Crystal record: Sr2BeP2 (Cmc21)

The starting structure is a calculated one, made by putting other elements into a structure from the Materials Project or the Crystallography Open Database and relaxing it with the learned potential PET-OMat.

How was it computed?
The geometry is from r2SCAN (our DFT code, 500 eV cutoff) under symmetry constraints. Values from PBEsol (our DFT code) and the machine-learned potential PET-OMAD-S follow a separate relaxation.

Computing times, on virtual CPUs of a shared AMD EPYC server
Method | k-points | One run
r2SCAN (our DFT code) | 9×5×9 | 2 min on 1 CPU
r2SCAN (GPAW) | 9×5×9 | not given
PBEsol (our DFT code) | 9×5×9 | 76 s on 1 CPU
r2SCAN (our DFT code, second run) | 9×5×9 | 93 s on 1 CPU
HSE06 (our DFT code) | 9×5×9 | 62 s on 12 CPUs
HSEsol+SOC (our DFT code) | 9×5×9 | 6.8 min on 16 CPUs
PET-OMAD-S | n/a | under 1 s on 1 CPU
One run is the wall time to compute the 10-atom cell from scratch, at fixed geometry with those k-points, plus any analysis of its bands, orbitals and charges, which differs between methods.

The formation energy's elemental references include orthorhombic P. The density of states is a broadened average over interpolated bands, and can be 20% or more from the value at the Fermi level itself.

What does the calculation predict?
Property | Method and value
Formation energy (eV/atom) | r2SCAN gives −1.069, PBEsol gives −0.917, PET-OMAD-S gives −0.918
Volume per atom (Å³) | r2SCAN gives 24.80, PBEsol gives 23.85, PET-OMAD-S gives 23.89
Bulk modulus (GPa) | PBEsol gives 49, PET-OMAD-S gives 47
Density of states at E_F (states/eV per atom) | r2SCAN gives 0.04, PBEsol gives 0.10

It has no band gap in r2SCAN, and the states at the Fermi level are mainly P p and Sr d.

What is known of its stability?
At 0 K, PBEsol finds no imaginary vibration at the zone centre.

Where are the atoms?
The crystal is orthorhombic (Cmc21). Its primitive cell in fractional coordinates:
a, b, c = 3.99, 7.295, 8.749 Å; α, β, γ = 90°, 76.82°, 90°
Be 0.3778 0.4226 0.2443
Be 0.6222 0.9226 0.7557
P 0.1549 0.7957 0.6902
P 0.8451 0.2957 0.3098
P 0.4203 0.6972 0.1594
P 0.5797 0.1972 0.8406
Sr 0.026 0.4979 0.948
Sr 0.974 0.9979 0.052
Sr 0.2129 0.1963 0.5742
Sr 0.7871 0.6963 0.4258